Relaxed structures: NbTaSi2C4

A uniaxial stress strained NbTaSi2C4 along [11-20]. Positive strain is tensile. The atoms and the rest of the lattice relaxed, so that the only stress is the imposed one.

NbTaSi2C4 (P3m1), relaxed in r2SCAN (our DFT code):
{"group": "P3m1", "cell": {"a": 3.219, "c": 10.971}, "sites": [["C", "1a", 0, 0, 0.4852], ["C", "1a", 0, 0, 0.9869], ["C", "1b", "1/3", "2/3", 0.2622], ["C", "1c", "2/3", "1/3", 0.7638], ["Nb", "1a", 0, 0, 0.6866], ["Si", "1b", "1/3", "2/3", 0.4407], ["Si", "1c", "2/3", "1/3", 0.941], ["Ta", "1a", 0, 0, 0.1857]]}

NbTaSi2C4 (P3m1), relaxed in LDA (VASP):
{"group": "P3m1", "cell": {"a": 3.19, "c": 10.956}, "sites": [["C", "1a", 0, 0, 0.4844], ["C", "1a", 0, 0, 0.9884], ["C", "1b", "1/3", "2/3", 0.2625], ["C", "1c", "2/3", "1/3", 0.7652], ["Nb", "1a", 0, 0, 0.6847], ["Si", "1b", "1/3", "2/3", 0.4406], ["Si", "1c", "2/3", "1/3", 0.9413], ["Ta", "1a", 0, 0, 0.1849]]}

NbTaSi2C4 (P3m1), relaxed in BEEF-vdW (VASP):
{"group": "P3m1", "cell": {"a": 3.222, "c": 11.069}, "sites": [["C", "1a", 0, 0, 0.4857], ["C", "1a", 0, 0, 0.9866], ["C", "1b", "1/3", "2/3", 0.2634], ["C", "1c", "2/3", "1/3", 0.7641], ["Nb", "1a", 0, 0, 0.6857], ["Si", "1b", "1/3", "2/3", 0.4411], ["Si", "1c", "2/3", "1/3", 0.9407], ["Ta", "1a", 0, 0, 0.1847]]}

NbTaSi2C4 (P3m1), relaxed in r2SCAN+SOC (our DFT code):
{"group": "P3m1", "cell": {"a": 3.218, "c": 10.973}, "sites": [["C", "1a", 0, 0, 0.4853], ["C", "1a", 0, 0, 0.9869], ["C", "1b", "1/3", "2/3", 0.2623], ["C", "1c", "2/3", "1/3", 0.7638], ["Nb", "1a", 0, 0, 0.6865], ["Si", "1b", "1/3", "2/3", 0.4407], ["Si", "1c", "2/3", "1/3", 0.9409], ["Ta", "1a", 0, 0, 0.1856]]}

NbTaSi2C4 (P3m1), relaxed in HSE06 (our DFT code):
{"group": "P3m1", "cell": {"a": 3.212, "c": 10.949}, "sites": [["C", "1a", 0, 0, 0.4859], ["C", "1a", 0, 0, 0.9866], ["C", "1b", "1/3", "2/3", 0.262], ["C", "1c", "2/3", "1/3", 0.7626], ["Nb", "1a", 0, 0, 0.6868], ["Si", "1b", "1/3", "2/3", 0.4414], ["Si", "1c", "2/3", "1/3", 0.9407], ["Ta", "1a", 0, 0, 0.1859]]}

NbTaSi2C4 (P3m1), relaxed in HSEsol (our DFT code):
{"group": "P3m1", "cell": {"a": 3.198, "c": 10.895}, "sites": [["C", "1a", 0, 0, 0.4859], ["C", "1a", 0, 0, 0.9867], ["C", "1b", "1/3", "2/3", 0.262], ["C", "1c", "2/3", "1/3", 0.7626], ["Nb", "1a", 0, 0, 0.6866], ["Si", "1b", "1/3", "2/3", 0.4415], ["Si", "1c", "2/3", "1/3", 0.9409], ["Ta", "1a", 0, 0, 0.1858]]}

NbTaSi2C4 (P3m1), relaxed in optB88-vdW (CP2K):
{"group": "P3m1", "cell": {"a": 3.219, "c": 11.072}, "sites": [["C", "1a", 0, 0, 0.4849], ["C", "1a", 0, 0, 0.9886], ["C", "1b", "1/3", "2/3", 0.2622], ["C", "1c", "2/3", "1/3", 0.765], ["Nb", "1a", 0, 0, 0.6854], ["Si", "1b", "1/3", "2/3", 0.44], ["Si", "1c", "2/3", "1/3", 0.9406], ["Ta", "1a", 0, 0, 0.1854]]}

NbTaSi2C4 (P3m1), -0.8% uniaxial strain along [11-20], relaxed in r2SCAN (our DFT code):
{"group": "Cm", "cell": {"a": 5.585, "b": 3.194, "c": 10.994, "beta": 90.0}, "sites": [["C", "2a", 0.0007, 0, 0.987], ["C", "2a", 0.1678, 0.5, 0.2625], ["C", "2a", 0.3323, 0, 0.764], ["C", "2a", 0.4992, 0.5, 0.4853], ["Nb", "2a", 0.0001, 0, 0.6862], ["Si", "2a", 0.1666, 0.5, 0.4407], ["Si", "2a", 0.3334, 0, 0.9409], ["Ta", "2a", 0.4999, 0.5, 0.1854]]}

NbTaSi2C4 (P3m1), -0.8% uniaxial strain along [11-20], relaxed in PBEsol (our DFT code):
{"group": "Cm", "cell": {"a": 5.557, "b": 3.177, "c": 10.99, "beta": 90.01}, "sites": [["C", "2a", 0.0006, 0, 0.9874], ["C", "2a", 0.1679, 0.5, 0.263], ["C", "2a", 0.3321, 0, 0.764], ["C", "2a", 0.4995, 0.5, 0.4859], ["Nb", "2a", 0.0001, 0, 0.6851], ["Si", "2a", 0.167, 0.5, 0.4412], ["Si", "2a", 0.3331, 0, 0.9408], ["Ta", "2a", 0.4998, 0.5, 0.1845]]}

NbTaSi2C4 (P3m1), -0.8% uniaxial strain along [11-20], relaxed in BEEF-vdW (VASP):
{"group": "Cm", "cell": {"a": 5.589, "b": 3.196, "c": 11.091, "beta": 90.01}, "sites": [["C", "2a", 0.0006, 0, 0.9866], ["C", "2a", 0.1678, 0.5, 0.2637], ["C", "2a", 0.3322, 0, 0.7644], ["C", "2a", 0.4994, 0.5, 0.4858], ["Nb", "2a", 0.0001, 0, 0.6854], ["Si", "2a", 0.1668, 0.5, 0.4411], ["Si", "2a", 0.3333, 0, 0.9407], ["Ta", "2a", 0.4998, 0.5, 0.1844]]}

NbTaSi2C4 (P3m1), -0.8% uniaxial strain along [11-20], relaxed in r2SCAN+SOC (our DFT code):
{"group": "Cm", "cell": {"a": 5.583, "b": 3.192, "c": 10.997, "beta": 90.01}, "sites": [["C", "2a", 0.0006, 0, 0.9869], ["C", "2a", 0.1678, 0.5, 0.2626], ["C", "2a", 0.3322, 0, 0.7641], ["C", "2a", 0.4994, 0.5, 0.4854], ["Nb", "2a", 0.0001, 0, 0.6862], ["Si", "2a", 0.1667, 0.5, 0.4407], ["Si", "2a", 0.3333, 0, 0.9409], ["Ta", "2a", 0.4999, 0.5, 0.1852]]}

NbTaSi2C4 (P3m1), -0.8% uniaxial strain along [11-20], relaxed in HSE06 (our DFT code):
{"group": "Cm", "cell": {"a": 5.574, "b": 3.187, "c": 10.972, "beta": 90.01}, "sites": [["C", "2a", 0.0001, 0, 0.9867], ["C", "2a", 0.0001, 0, 0.486], ["C", "2a", 0.1683, 0.5, 0.2623], ["C", "2a", 0.3315, 0, 0.7628], ["Nb", "2a", 0.4998, 0.5, 0.6865], ["Si", "2a", 0.1674, 0.5, 0.4413], ["Si", "2a", 0.3328, 0, 0.9407], ["Ta", "2a", 0, 0, 0.1856]]}

NbTaSi2C4 (P3m1), -0.8% uniaxial strain along [11-20], relaxed in optB88-vdW (CP2K):
{"group": "Cm", "cell": {"a": 5.584, "b": 3.193, "c": 11.095, "beta": 90.01}, "sites": [["C", "2a", 0.0002, 0, 0.9886], ["C", "2a", 0.1678, 0.5, 0.2626], ["C", "2a", 0.332, 0, 0.7653], ["C", "2a", 0.4999, 0.5, 0.4849], ["Nb", "2a", 0.0001, 0, 0.6851], ["Si", "2a", 0.1672, 0.5, 0.4399], ["Si", "2a", 0.3329, 0, 0.9405], ["Ta", "2a", 0.4998, 0.5, 0.1851]]}

NbTaSi2C4 (P3m1), -1.6% uniaxial strain along [11-20], relaxed in r2SCAN (our DFT code):
{"group": "Cm", "cell": {"a": 5.595, "b": 3.168, "c": 11.017, "beta": 90.03}, "sites": [["C", "2a", 0.0012, 0, 0.987], ["C", "2a", 0.1689, 0.5, 0.2628], ["C", "2a", 0.3311, 0, 0.7643], ["C", "2a", 0.4989, 0.5, 0.4853], ["Nb", "2a", 0.0002, 0, 0.6859], ["Si", "2a", 0.1669, 0.5, 0.4406], ["Si", "2a", 0.3331, 0, 0.9409], ["Ta", "2a", 0.4996, 0.5, 0.185]]}

NbTaSi2C4 (P3m1), -1.6% uniaxial strain along [11-20], relaxed in PBEsol (our DFT code):
{"group": "Cm", "cell": {"a": 5.567, "b": 3.151, "c": 11.015, "beta": 90.02}, "sites": [["C", "2a", 0.001, 0, 0.9875], ["C", "2a", 0.169, 0.5, 0.2633], ["C", "2a", 0.3308, 0, 0.7643], ["C", "2a", 0.4992, 0.5, 0.4861], ["Nb", "2a", 0.0002, 0, 0.6848], ["Si", "2a", 0.1675, 0.5, 0.4411], ["Si", "2a", 0.3327, 0, 0.9408], ["Ta", "2a", 0.4996, 0.5, 0.1842]]}

NbTaSi2C4 (P3m1), -1.6% uniaxial strain along [11-20], relaxed in BEEF-vdW (VASP):
{"group": "Cm", "cell": {"a": 5.599, "b": 3.17, "c": 11.114, "beta": 90.0}, "sites": [["C", "2a", 0.0009, 0, 0.9866], ["C", "2a", 0.169, 0.5, 0.264], ["C", "2a", 0.3308, 0, 0.7647], ["C", "2a", 0.4993, 0.5, 0.4859], ["Nb", "2a", 0.0001, 0, 0.6851], ["Si", "2a", 0.1673, 0.5, 0.441], ["Si", "2a", 0.3329, 0, 0.9406], ["Ta", "2a", 0.4996, 0.5, 0.1841]]}

NbTaSi2C4 (P3m1), -1.6% uniaxial strain along [11-20], relaxed in r2SCAN+SOC (our DFT code):
{"group": "Cm", "cell": {"a": 5.592, "b": 3.167, "c": 11.021, "beta": 90.02}, "sites": [["C", "2a", 0.0011, 0, 0.987], ["C", "2a", 0.1689, 0.5, 0.2629], ["C", "2a", 0.331, 0, 0.7643], ["C", "2a", 0.499, 0.5, 0.4855], ["Nb", "2a", 0.0002, 0, 0.6859], ["Si", "2a", 0.167, 0.5, 0.4406], ["Si", "2a", 0.3331, 0, 0.9409], ["Ta", "2a", 0.4997, 0.5, 0.1849]]}

NbTaSi2C4 (P3m1), -1.6% uniaxial strain along [11-20], relaxed in HSE06 (our DFT code):
{"group": "Cm", "cell": {"a": 5.585, "b": 3.161, "c": 10.994, "beta": 90.04}, "sites": [["C", "2a", 0, 0, 0.9867], ["C", "2a", 0.0003, 0, 0.4862], ["C", "2a", 0.1698, 0.5, 0.2626], ["C", "2a", 0.3298, 0, 0.7631], ["Nb", "2a", 0.4999, 0.5, 0.6862], ["Si", "2a", 0.1682, 0.5, 0.4413], ["Si", "2a", 0.332, 0, 0.9407], ["Ta", "2a", 0.5, 0.5, 0.1853]]}

NbTaSi2C4 (P3m1), -1.6% uniaxial strain along [11-20], relaxed in optB88-vdW (CP2K):
{"group": "Cm", "cell": {"a": 5.593, "b": 3.167, "c": 11.117, "beta": 90.03}, "sites": [["C", "2a", 0.0004, 0, 0.9886], ["C", "2a", 0.169, 0.5, 0.2629], ["C", "2a", 0.3308, 0, 0.7655], ["C", "2a", 0.4999, 0.5, 0.485], ["Nb", "2a", 0.0002, 0, 0.6849], ["Si", "2a", 0.1678, 0.5, 0.4399], ["Si", "2a", 0.3325, 0, 0.9405], ["Ta", "2a", 0.4995, 0.5, 0.1848]]}

NbTaSi2C4 (P3m1), -2.4% uniaxial strain along [11-20], relaxed in r2SCAN (our DFT code):
{"group": "Cm", "cell": {"a": 5.604, "b": 3.142, "c": 11.04, "beta": 90.04}, "sites": [["C", "2a", 0.0016, 0, 0.9871], ["C", "2a", 0.1701, 0.5, 0.2631], ["C", "2a", 0.3298, 0, 0.7646], ["C", "2a", 0.4987, 0.5, 0.4855], ["Nb", "2a", 0.0003, 0, 0.6856], ["Si", "2a", 0.1673, 0.5, 0.4406], ["Si", "2a", 0.3328, 0, 0.9409], ["Ta", "2a", 0.4995, 0.5, 0.1847]]}

NbTaSi2C4 (P3m1), -2.4% uniaxial strain along [11-20], relaxed in PBEsol (our DFT code):
{"group": "Cm", "cell": {"a": 5.576, "b": 3.126, "c": 11.039, "beta": 90.03}, "sites": [["C", "2a", 0.0013, 0, 0.9876], ["C", "2a", 0.1701, 0.5, 0.2637], ["C", "2a", 0.3296, 0, 0.7646], ["C", "2a", 0.4991, 0.5, 0.4862], ["Nb", "2a", 0.0004, 0, 0.6845], ["Si", "2a", 0.1681, 0.5, 0.441], ["Si", "2a", 0.3321, 0, 0.9407], ["Ta", "2a", 0.4993, 0.5, 0.1839]]}

NbTaSi2C4 (P3m1), -2.4% uniaxial strain along [11-20], relaxed in LDA (VASP):
{"group": "Cm", "cell": {"a": 5.554, "b": 3.114, "c": 11.029, "beta": 90.04}, "sites": [["C", "2a", 0.0005, 0, 0.9886], ["C", "2a", 0.1702, 0.5, 0.2635], ["C", "2a", 0.3296, 0, 0.7661], ["C", "2a", 0.4996, 0.5, 0.4848], ["Nb", "2a", 0.0006, 0, 0.6837], ["Si", "2a", 0.1686, 0.5, 0.4403], ["Si", "2a", 0.3315, 0, 0.941], ["Ta", "2a", 0.4993, 0.5, 0.1839]]}

NbTaSi2C4 (P3m1), -2.4% uniaxial strain along [11-20], relaxed in BEEF-vdW (VASP):
{"group": "Cm", "cell": {"a": 5.608, "b": 3.145, "c": 11.137, "beta": 90.02}, "sites": [["C", "2a", 0.0012, 0, 0.9867], ["C", "2a", 0.17, 0.5, 0.2644], ["C", "2a", 0.3297, 0, 0.765], ["C", "2a", 0.4992, 0.5, 0.4859], ["Nb", "2a", 0.0004, 0, 0.6848], ["Si", "2a", 0.168, 0.5, 0.441], ["Si", "2a", 0.3324, 0, 0.9406], ["Ta", "2a", 0.4992, 0.5, 0.1838]]}

NbTaSi2C4 (P3m1), -2.4% uniaxial strain along [11-20], relaxed in r2SCAN+SOC (our DFT code):
{"group": "Cm", "cell": {"a": 5.601, "b": 3.141, "c": 11.044, "beta": 90.03}, "sites": [["C", "2a", 0.0015, 0, 0.987], ["C", "2a", 0.17, 0.5, 0.2632], ["C", "2a", 0.3299, 0, 0.7646], ["C", "2a", 0.4987, 0.5, 0.4856], ["Nb", "2a", 0.0004, 0, 0.6856], ["Si", "2a", 0.1674, 0.5, 0.4406], ["Si", "2a", 0.3327, 0, 0.9408], ["Ta", "2a", 0.4994, 0.5, 0.1846]]}

NbTaSi2C4 (P3m1), -2.4% uniaxial strain along [11-20], relaxed in HSE06 (our DFT code):
{"group": "Cm", "cell": {"a": 5.594, "b": 3.135, "c": 11.015, "beta": 90.05}, "sites": [["C", "2a", 0.0001, 0, 0.4863], ["C", "2a", 0.0004, 0, 0.9867], ["C", "2a", 0.1711, 0.5, 0.2629], ["C", "2a", 0.3283, 0, 0.7633], ["Nb", "2a", 0.4998, 0.5, 0.6859], ["Si", "2a", 0.1687, 0.5, 0.4412], ["Si", "2a", 0.3316, 0, 0.9407], ["Ta", "2a", 0.4999, 0.5, 0.185]]}

NbTaSi2C4 (P3m1), -2.4% uniaxial strain along [11-20], relaxed in HSEsol (our DFT code):
{"group": "Cm", "cell": {"a": 5.57, "b": 3.122, "c": 10.962, "beta": 90.05}, "sites": [["C", "2a", 0, 0, 0.4863], ["C", "2a", 0.0003, 0, 0.9868], ["C", "2a", 0.1712, 0.5, 0.2629], ["C", "2a", 0.3283, 0, 0.7633], ["Nb", "2a", 0.4998, 0.5, 0.6857], ["Si", "2a", 0.1688, 0.5, 0.4413], ["Si", "2a", 0.3314, 0, 0.9408], ["Ta", "2a", 0, 0, 0.1849]]}

NbTaSi2C4 (P3m1), -2.4% uniaxial strain along [11-20], relaxed in optB88-vdW (CP2K):
{"group": "Cm", "cell": {"a": 5.602, "b": 3.141, "c": 11.139, "beta": 90.05}, "sites": [["C", "2a", 0, 0, 0.4851], ["C", "2a", 0.0004, 0, 0.9887], ["C", "2a", 0.17, 0.5, 0.2632], ["C", "2a", 0.3295, 0, 0.7659], ["Nb", "2a", 0.0004, 0, 0.6845], ["Si", "2a", 0.1685, 0.5, 0.4398], ["Si", "2a", 0.3318, 0, 0.9405], ["Ta", "2a", 0.4992, 0.5, 0.1845]]}

NbTaSi2C4 (P3m1), -2.4% uniaxial strain along [11-20], other dimensions held, relaxed in r2SCAN (our DFT code):
{"group": "Cm", "cell": {"a": 5.577, "b": 3.142, "c": 10.97, "beta": 90.0}, "sites": [["C", "2a", 0.0016, 0, 0.0133], ["C", "2a", 0.1695, 0.5, 0.7367], ["C", "2a", 0.3303, 0, 0.2354], ["C", "2a", 0.4986, 0.5, 0.5147], ["Nb", "2a", 0.0002, 0, 0.3144], ["Si", "2a", 0.1671, 0.5, 0.5593], ["Si", "2a", 0.333, 0, 0.059], ["Ta", "2a", 0.4996, 0.5, 0.8153]]}

NbTaSi2C4 (P3m1), -2.4% uniaxial strain along [11-20], other dimensions held, relaxed in PBEsol (our DFT code):
{"group": "Cm", "cell": {"a": 5.547, "b": 3.126, "c": 10.966, "beta": 90.0}, "sites": [["C", "2a", 0.0013, 0, 0.0128], ["C", "2a", 0.1696, 0.5, 0.7361], ["C", "2a", 0.33, 0, 0.2353], ["C", "2a", 0.4991, 0.5, 0.514], ["Nb", "2a", 0.0002, 0, 0.3155], ["Si", "2a", 0.1678, 0.5, 0.5589], ["Si", "2a", 0.3325, 0, 0.0592], ["Ta", "2a", 0.4995, 0.5, 0.8161]]}

NbTaSi2C4 (P3m1), -2.4% uniaxial strain along [11-20], other dimensions held, relaxed in BEEF-vdW (VASP):
{"group": "Cm", "cell": {"a": 5.581, "b": 3.145, "c": 11.068, "beta": 90.0}, "sites": [["C", "2a", 0.0012, 0, 0.0137], ["C", "2a", 0.1697, 0.5, 0.7354], ["C", "2a", 0.33, 0, 0.235], ["C", "2a", 0.4992, 0.5, 0.5142], ["Nb", "2a", 0.0002, 0, 0.3152], ["Si", "2a", 0.1676, 0.5, 0.5589], ["Si", "2a", 0.3326, 0, 0.0593], ["Ta", "2a", 0.4995, 0.5, 0.8162]]}

NbTaSi2C4 (P3m1), -2.4% uniaxial strain along [11-20], other dimensions held, relaxed in r2SCAN+SOC (our DFT code):
{"group": "Cm", "cell": {"a": 5.574, "b": 3.141, "c": 10.973, "beta": 90.0}, "sites": [["C", "2a", 0.0015, 0, 0.0133], ["C", "2a", 0.1696, 0.5, 0.7366], ["C", "2a", 0.3303, 0, 0.2353], ["C", "2a", 0.4987, 0.5, 0.5146], ["Nb", "2a", 0.0003, 0, 0.3144], ["Si", "2a", 0.1672, 0.5, 0.5593], ["Si", "2a", 0.333, 0, 0.059], ["Ta", "2a", 0.4996, 0.5, 0.8154]]}

NbTaSi2C4 (P3m1), -2.4% uniaxial strain along [11-20], other dimensions held, relaxed in HSE06 (our DFT code):
{"group": "Cm", "cell": {"a": 5.564, "b": 3.135, "c": 10.949, "beta": 90.0}, "sites": [["C", "2a", 0.0002, 0, 0.5139], ["C", "2a", 0.0002, 0, 0.0136], ["C", "2a", 0.1705, 0.5, 0.7368], ["C", "2a", 0.3288, 0, 0.2366], ["Nb", "2a", 0.4997, 0.5, 0.3141], ["Si", "2a", 0.1686, 0.5, 0.5587], ["Si", "2a", 0.3318, 0, 0.0592], ["Ta", "2a", 0, 0, 0.815]]}

NbTaSi2C4 (P3m1), -2.4% uniaxial strain along [11-20], other dimensions held, relaxed in optB88-vdW (CP2K):
{"group": "Cm", "cell": {"a": 5.575, "b": 3.141, "c": 11.072, "beta": 90.0}, "sites": [["C", "2a", 0.0004, 0, 0.0117], ["C", "2a", 0.1695, 0.5, 0.7366], ["C", "2a", 0.3301, 0, 0.2341], ["C", "2a", 0.4999, 0.5, 0.5151], ["Nb", "2a", 0.0004, 0, 0.3155], ["Si", "2a", 0.1682, 0.5, 0.5601], ["Si", "2a", 0.3321, 0, 0.0594], ["Ta", "2a", 0.4994, 0.5, 0.8155]]}
